Relaxed structures: FeCoPtNi

The amount of Zn in FeCoPtNi was varied, by putting it in place of one Co atom in cells of 32 and 16 atoms. In each cell the atoms and the lattice relaxed.

Zn substituting for Co in FeCoPtNi (Pmmm), 12.5% Zn, spin-polarized, relaxed in PBEsol (VASP):
{"group": "Fmmm", "cell": {"a": 7.362, "b": 14.389, "c": 14.486}, "sites": [["Co", "4a", 0, 0, 0], ["Co", "8c", 0, 0.25, 0.25], ["Co", "8h", 0, 0.2499, 0.5], ["Co", "8i", 0, 0, 0.2514], ["Fe", "16m", 0, 0.1247, 0.1254], ["Fe", "16m", 0, 0.1288, 0.373], ["Ni", "16j", 0.25, 0.25, 0.1255], ["Ni", "16n", 0.2462, 0, 0.1262], ["Pt", "16k", 0.25, 0.125, 0.25], ["Pt", "16o", 0.2486, 0.126, 0], ["Zn", "4b", 0, 0, 0.5]]}

Zn substituting for Co in FeCoPtNi (Pmmm), 25% Zn, spin-polarized, relaxed in PBEsol (VASP):
{"group": "Immm", "cell": {"a": 7.223, "b": 7.284, "c": 7.341}, "sites": [["Co", "2a", 0, 0, 0], ["Co", "2c", 0, 0, 0.5], ["Co", "2d", 0, 0.5, 0], ["Fe", "8n", 0.2414, 0.2545, 0], ["Ni", "8l", 0, 0.2486, 0.2479], ["Pt", "8m", 0.2478, 0, 0.2506], ["Zn", "2b", 0, 0.5, 0.5]]}
